Relaxed structures: MgZn5S5Se

In MgZn5S5Se, every Zn atom was replaced by Cu or Cd. Each began in the structure of MgZn5S5Se, and the atoms and the lattice relaxed within its symmetry.

MgZn5S5Se (P3m1), relaxed in PBEsol (VASP):
{"group": "P3m1", "cell": {"a": 3.854, "c": 18.931}, "sites": [["Mg", "1a", 0, 0, 0.8295], ["S", "1a", 0, 0, 0.2141], ["S", "1a", 0, 0, 0.7], ["S", "1b", "1/3", "2/3", 0.3759], ["S", "1b", "1/3", "2/3", 0.8765], ["S", "1c", "2/3", "1/3", 0.5377], ["Se", "1c", "2/3", "1/3", 0.0465], ["Zn", "1a", 0, 0, 0.3369], ["Zn", "1b", "1/3", "2/3", 0.4987], ["Zn", "1b", "1/3", "2/3", 0.9986], ["Zn", "1c", "2/3", "1/3", 0.1753], ["Zn", "1c", "2/3", "1/3", 0.6603]]}

MgZn5S5Se (P3m1), relaxed in LDA (SIESTA):
{"group": "P3m1", "cell": {"a": 3.835, "c": 18.868}, "sites": [["Mg", "1a", 0, 0, 0.829], ["S", "1a", 0, 0, 0.2147], ["S", "1a", 0, 0, 0.6995], ["S", "1b", "1/3", "2/3", 0.376], ["S", "1b", "1/3", "2/3", 0.8763], ["S", "1c", "2/3", "1/3", 0.5372], ["Se", "1c", "2/3", "1/3", 0.0473], ["Zn", "1a", 0, 0, 0.3373], ["Zn", "1b", "1/3", "2/3", 0.4985], ["Zn", "1b", "1/3", "2/3", 0.9984], ["Zn", "1c", "2/3", "1/3", 0.1764], ["Zn", "1c", "2/3", "1/3", 0.6595]]}

MgCu5S5Se (P3m1), relaxed in PBEsol (VASP):
{"group": "P3m1", "cell": {"a": 3.711, "c": 18.247}, "sites": [["Cu", "1a", 0, 0, 0.3393], ["Cu", "1b", "1/3", "2/3", 0.0012], ["Cu", "1b", "1/3", "2/3", 0.4967], ["Cu", "1c", "2/3", "1/3", 0.1836], ["Cu", "1c", "2/3", "1/3", 0.6559], ["Mg", "1a", 0, 0, 0.8241], ["S", "1a", 0, 0, 0.217], ["S", "1a", 0, 0, 0.6901], ["S", "1b", "1/3", "2/3", 0.3749], ["S", "1b", "1/3", "2/3", 0.8801], ["S", "1c", "2/3", "1/3", 0.5325], ["Se", "1c", "2/3", "1/3", 0.0546]]}

MgCu5S5Se (P3m1), relaxed in LDA (SIESTA):
{"group": "P3m1", "cell": {"a": 3.7, "c": 18.134}, "sites": [["Cu", "1a", 0, 0, 0.3406], ["Cu", "1b", "1/3", "2/3", 0.0002], ["Cu", "1b", "1/3", "2/3", 0.4971], ["Cu", "1c", "2/3", "1/3", 0.1861], ["Cu", "1c", "2/3", "1/3", 0.6551], ["Mg", "1a", 0, 0, 0.8227], ["S", "1a", 0, 0, 0.218], ["S", "1a", 0, 0, 0.6887], ["S", "1b", "1/3", "2/3", 0.3749], ["S", "1b", "1/3", "2/3", 0.8794], ["S", "1c", "2/3", "1/3", 0.5316], ["Se", "1c", "2/3", "1/3", 0.0557]]}

MgCd5S5Se (P3m1), relaxed in r2SCAN (VASP):
{"group": "P3m1", "cell": {"a": 4.165, "c": 20.42}, "sites": [["Cd", "1a", 0, 0, 0.3367], ["Cd", "1b", "1/3", "2/3", 0.5031], ["Cd", "1b", "1/3", "2/3", 0.9893], ["Cd", "1c", "2/3", "1/3", 0.1702], ["Cd", "1c", "2/3", "1/3", 0.6694], ["Mg", "1a", 0, 0, 0.8307], ["S", "1a", 0, 0, 0.2118], ["S", "1a", 0, 0, 0.7112], ["S", "1b", "1/3", "2/3", 0.3782], ["S", "1b", "1/3", "2/3", 0.8646], ["S", "1c", "2/3", "1/3", 0.5446], ["Se", "1c", "2/3", "1/3", 0.0402]]}

MgCd5S5Se (P3m1), relaxed in LDA (SIESTA):
{"group": "P3m1", "cell": {"a": 4.101, "c": 20.044}, "sites": [["Cd", "1a", 0, 0, 0.337], ["Cd", "1b", "1/3", "2/3", 0.5027], ["Cd", "1b", "1/3", "2/3", 0.99], ["Cd", "1c", "2/3", "1/3", 0.1715], ["Cd", "1c", "2/3", "1/3", 0.6682], ["Mg", "1a", 0, 0, 0.8309], ["S", "1a", 0, 0, 0.2122], ["S", "1a", 0, 0, 0.7094], ["S", "1b", "1/3", "2/3", 0.3779], ["S", "1b", "1/3", "2/3", 0.8655], ["S", "1c", "2/3", "1/3", 0.5435], ["Se", "1c", "2/3", "1/3", 0.0412]]}
